Hexagonal Sc2Mn3Si from first principles

The starting structure is Materials Project mp-1209009.

VASP relaxed the atoms and the lattice in PBE, with PBE PAW potentials (Si, Sc_sv, Mn_pv), a 520 eV cutoff, Gaussian smearing of 0.1 eV and 6×6×3 k-points along the computed cell's own vectors. The spins are collinear and spin–orbit coupling is left out, so no moment has an orbital part. An atom's moment is the part within a sphere round it, so the atoms' moments needn't add up to the cell's.

Computing times, on virtual CPUs of a shared server
Method | k-points | Work | Runs | Total CPU time
PBE (VASP) | 6×6×3 | 1 cell of 12 atoms, relaxed | 5 | 7.6 h
A total includes any relaxation, mostly from another method's geometry, and further runs for band edges, spin states, other properties or references, whose cells and meshes can differ.

The PBE formation energy is against the pure elements, each relaxed by the same method, and has no fitted corrections. In a test on known compounds, such values lay typically 0.05 eV per atom from measured enthalpies, and over 0.18 in one case of ten. It doesn't show whether the crystal is stable against other compounds.

The crystal is hexagonal, P63/mmc (No. 194), with a = 4.918 Å, c = 8.092 Å. These and the sites are of the conventional cell, and the computed one has 12 atoms.

Element | Site | Position | Spin moment in PBE (μB)
Si | 2a | 0, 0, 0 | 0.00
Sc | 4f | 2/3, 1/3, 0.0659 | 0.00
Mn | 6h | 0.1748, 0.3496, 1/4 | 0.00

Property | Method and value
Net spin moment of the 12-atom cell | PBE gives 0.00 μB
Formation energy | PBE gives −0.374 eV/atom
Volume | PBE gives 14.13 Å³ per atom

In PBE the state given has no atom with a moment of 0.1 μB or more, and no gap or one of under 0.1 eV. Its spins started with sizes of 4 μB on Mn. The crystal was first relaxed from a start with parallel spins, and two other patterns of signs were then tried at that geometry. Both ended with much the same moments as the first. An order that wasn't tried may lie lower. The relaxation kept the symmetry of the atoms and their starting spins. Any distortions of under 0.02 Å were then averaged out.